Relaxed structures: La4O

In La4O, one La atom in 28 (12-fold site) was replaced by Y, Ba or Lu. All runs used one cell of 35 atoms, in which the atoms and the lattice relaxed.

La4O (R-3m), relaxed in SOGGA (VASP):
{"group": "R-3m", "cell": {"a": 7.168, "c": 8.805}, "sites": [["La", "3a", 0, 0, 0], ["La", "9e", 0, 0.5, 0], ["O", "3b", 0, 0, 0.5]]}

Y substituting for La (12-fold site) in La4O (R-3m), 1 in 28, relaxed in PBEsol (our DFT code):
{"group": "R-3", "cell": {"a": 19.048, "c": 8.846}, "sites": [["La", "9e", 0, 0.5, 0], ["La", "18f", 0.0237, 0.9046, 0.3333], ["La", "18f", 0.0238, 0.4045, 0.3328], ["La", "18f", 0.0478, 0.8094, 0.666], ["La", "18f", 0.0716, 0.2144, 0.9999], ["O", "3b", 0, 0, 0.5], ["O", "18f", 0.0475, 0.8097, 0.1667], ["Y", "3a", 0, 0, 0]]}

Y substituting for La (12-fold site) in La4O (R-3m), 1 in 28, relaxed in SOGGA (VASP):
{"group": "R-3", "cell": {"a": 18.962, "c": 8.807}, "sites": [["La", "9e", 0, 0.5, 0], ["La", "18f", 0.0237, 0.9046, 0.3334], ["La", "18f", 0.0238, 0.4045, 0.3327], ["La", "18f", 0.0478, 0.8094, 0.6661], ["La", "18f", 0.0716, 0.2145, 0.9998], ["O", "3b", 0, 0, 0.5], ["O", "18f", 0.0475, 0.8097, 0.1667], ["Y", "3a", 0, 0, 0]]}

Y substituting for La (12-fold site) in La4O (R-3m), 1 in 28, relaxed in r2SCAN (our DFT code):
{"group": "R-3", "cell": {"a": 19.422, "c": 9.026}, "sites": [["La", "9e", 0, 0.5, 0], ["La", "18f", 0.0237, 0.9046, 0.3332], ["La", "18f", 0.0239, 0.4045, 0.3324], ["La", "18f", 0.0477, 0.809, 0.6655], ["La", "18f", 0.0716, 0.2144, 0.9998], ["O", "3b", 0, 0, 0.5], ["O", "18f", 0.0474, 0.81, 0.1666], ["Y", "3a", 0, 0, 0]]}

Y substituting for La (12-fold site) in La4O (R-3m), 1 in 28, relaxed in HSE06 (our DFT code):
{"group": "R-3", "cell": {"a": 19.491, "c": 9.058}, "sites": [["La", "9e", 0, 0.5, 0], ["La", "18f", 0.0237, 0.9048, 0.3327], ["La", "18f", 0.0237, 0.4046, 0.3331], ["La", "18f", 0.0476, 0.8092, 0.6662], ["La", "18f", 0.0714, 0.2138, 0.9998], ["O", "3b", 0, 0, 0.5], ["O", "18f", 0.0474, 0.81, 0.1668], ["Y", "3a", 0, 0, 0]]}

Ba substituting for La (12-fold site) in La4O (R-3m), 1 in 28, relaxed in PBEsol (our DFT code):
{"group": "R-3", "cell": {"a": 19.092, "c": 8.86}, "sites": [["Ba", "3a", 0, 0, 0], ["La", "9e", 0, 0.5, 0], ["La", "18f", 0.0238, 0.4044, 0.3322], ["La", "18f", 0.0241, 0.9039, 0.3362], ["La", "18f", 0.0474, 0.8095, 0.6679], ["La", "18f", 0.0724, 0.2168, 0.9997], ["O", "3b", 0, 0, 0.5], ["O", "18f", 0.0476, 0.8095, 0.1669]]}

Ba substituting for La (12-fold site) in La4O (R-3m), 1 in 28, relaxed in SOGGA (VASP):
{"group": "R-3", "cell": {"a": 19.003, "c": 8.818}, "sites": [["Ba", "3a", 0, 0, 0], ["La", "9e", 0, 0.5, 0], ["La", "18f", 0.0238, 0.4044, 0.3323], ["La", "18f", 0.024, 0.9039, 0.3361], ["La", "18f", 0.0475, 0.8095, 0.6679], ["La", "18f", 0.0724, 0.2167, 0.9997], ["O", "3b", 0, 0, 0.5], ["O", "18f", 0.0476, 0.8095, 0.1669]]}

Ba substituting for La (12-fold site) in La4O (R-3m), 1 in 28, relaxed in r2SCAN (our DFT code):
{"group": "R-3", "cell": {"a": 19.466, "c": 9.043}, "sites": [["Ba", "3a", 0, 0, 0], ["La", "9e", 0, 0.5, 0], ["La", "18f", 0.0238, 0.4042, 0.332], ["La", "18f", 0.0242, 0.9037, 0.3369], ["La", "18f", 0.0474, 0.8095, 0.6682], ["La", "18f", 0.0727, 0.2174, 0.9996], ["O", "3b", 0, 0, 0.5], ["O", "18f", 0.0475, 0.8097, 0.1669]]}

Ba substituting for La (12-fold site) in La4O (R-3m), 1 in 28, relaxed in HSE06 (our DFT code):
{"group": "R-3", "cell": {"a": 19.539, "c": 9.079}, "sites": [["Ba", "3a", 0, 0, 0], ["La", "9e", 0, 0.5, 0], ["La", "18f", 0.0238, 0.4044, 0.3324], ["La", "18f", 0.0242, 0.9038, 0.3369], ["La", "18f", 0.0474, 0.8096, 0.668], ["La", "18f", 0.0725, 0.2172, 0.9999], ["O", "3b", 0, 0, 0.5], ["O", "18f", 0.0476, 0.8096, 0.1668]]}

Lu substituting for La (12-fold site) in La4O (R-3m), 1 in 28, relaxed in PBEsol (our DFT code):
{"group": "R-3", "cell": {"a": 19.036, "c": 8.841}, "sites": [["La", "9e", 0, 0.5, 0], ["La", "18f", 0.0236, 0.9049, 0.3324], ["La", "18f", 0.0238, 0.4046, 0.333], ["La", "18f", 0.0478, 0.8094, 0.6658], ["La", "18f", 0.0713, 0.2136, 0], ["Lu", "3a", 0, 0, 0], ["O", "3b", 0, 0, 0.5], ["O", "18f", 0.0475, 0.8099, 0.1666]]}

Lu substituting for La (12-fold site) in La4O (R-3m), 1 in 28, relaxed in SOGGA (VASP):
{"group": "R-3", "cell": {"a": 18.951, "c": 8.802}, "sites": [["La", "9e", 0, 0.5, 0], ["La", "18f", 0.0236, 0.9049, 0.3325], ["La", "18f", 0.0238, 0.4045, 0.333], ["La", "18f", 0.0478, 0.8094, 0.6659], ["La", "18f", 0.0714, 0.2138, 0.9999], ["Lu", "3a", 0, 0, 0], ["O", "3b", 0, 0, 0.5], ["O", "18f", 0.0475, 0.8098, 0.1667]]}

Lu substituting for La (12-fold site) in La4O (R-3m), 1 in 28, relaxed in r2SCAN (our DFT code):
{"group": "R-3", "cell": {"a": 19.41, "c": 9.018}, "sites": [["La", "9e", 0, 0.5, 0], ["La", "18f", 0.0234, 0.9049, 0.332], ["La", "18f", 0.0238, 0.4045, 0.3328], ["La", "18f", 0.0478, 0.8088, 0.6651], ["La", "18f", 0.0712, 0.2135, 0], ["Lu", "3a", 0, 0, 0], ["O", "3b", 0, 0, 0.5], ["O", "18f", 0.0473, 0.8103, 0.1665]]}

Lu substituting for La (12-fold site) in La4O (R-3m), 1 in 28, relaxed in HSE06 (our DFT code):
{"group": "R-3", "cell": {"a": 19.485, "c": 9.05}, "sites": [["La", "9e", 0, 0.5, 0], ["La", "18f", 0.0236, 0.905, 0.332], ["La", "18f", 0.0236, 0.4046, 0.3333], ["La", "18f", 0.0476, 0.809, 0.666], ["La", "18f", 0.0711, 0.2132, 0.9999], ["Lu", "3a", 0, 0, 0], ["O", "3b", 0, 0, 0.5], ["O", "18f", 0.0473, 0.8103, 0.1667]]}
